LaAg3B2 (P6/mmm)

This crystal was modelled from LaRh3B2 (P6/mmm) by replacing Rh by Ag.

Method
Structure relaxed by PBEsol in a DFT program. Relaxed separately: the machine-learned potential PET-MAD-S 1.6.

Computing times, on virtual CPUs of a shared Intel Xeon (Granite Rapids) server
Method | k-points | One run
PBEsol | 9×9×13 | 56 s on 1 CPU
r2SCAN | 9×9×13 | 2.5 min on 1 CPU
PET-MAD-S 1.6 | n/a | under 1 s on 1 CPU
One run is the wall time to compute the 6-atom cell from scratch, at fixed geometry with those k-points, plus any analysis of its bands, orbitals and charges, which differs between methods.

A machine-learned potential finds that this structure, once disturbed, distorts and gains at least 209 meV per atom. The plasma energy is the unscreened one, from the bands' slopes on the Fermi surface, which was sampled on a fine grid of its own, and not on the k-mesh. It is not the plasmon's energy, which is shifted by transitions between bands. Among metals that have been measured, Drude fits to optical data mostly come within 10% of such values for simple and noble metals. They are up to about 40% lower for transition metals and their compounds, and lower still for strongly correlated ones. The mean over directions is a root mean square. The product ρλ of resistivity and mean free path follows from the Fermi surface alone, which was sampled on a fine grid of its own, and not on the k-mesh. It assumes one mean free path λ for all electrons, and gives neither ρ nor λ by itself. The smaller it is, the less resistivity a thin film's or wire's surfaces add. As a guide to real films it is rough: among metals that have been measured, fits to resistivity against thickness match it for some, and are larger for most, at times tenfold. The mean over directions is a harmonic one, and can be far from the value in any one direction: here the values in the basal plane and along c differ by a factor of up to 1.5.

Structure
data_LaAg3B2
_symmetry_space_group_name_H-M 'P6/mmm'
_symmetry_Int_Tables_number 191
_cell_length_a 5.837
_cell_length_b 5.837
_cell_length_c 3.152
_cell_angle_alpha 90
_cell_angle_beta 90
_cell_angle_gamma 120
loop_
_atom_site_label
_atom_site_fract_x
_atom_site_fract_y
_atom_site_fract_z
B1 0.3333 0.6667 0
Ag1 0 0.5 0.5
La1 0 0 0

Properties
Property | Method and value
Formation energy (eV/atom) | PBEsol gives 0.348, PET-MAD-S 1.6 gives 0.401
Volume per atom (Å³) | PBEsol gives 15.50, PET-MAD-S 1.6 gives 15.86
Drude plasma energy (mean over directions), in eV | PBEsol gives 5.49
Resistivity times mean free path, ρλ (mean over directions), in 10⁻¹⁶ Ω m² | PBEsol gives 10.6

It has no band gap in PBEsol.

Stability
At 0 K, PBEsol finds no imaginary vibration at the zone centre, though PET-MAD-S 1.6 finds it unstable, with imaginary vibration in a supercell of 12 atoms (down to 52i cm⁻¹). In PBEsol it is unstable against its elements.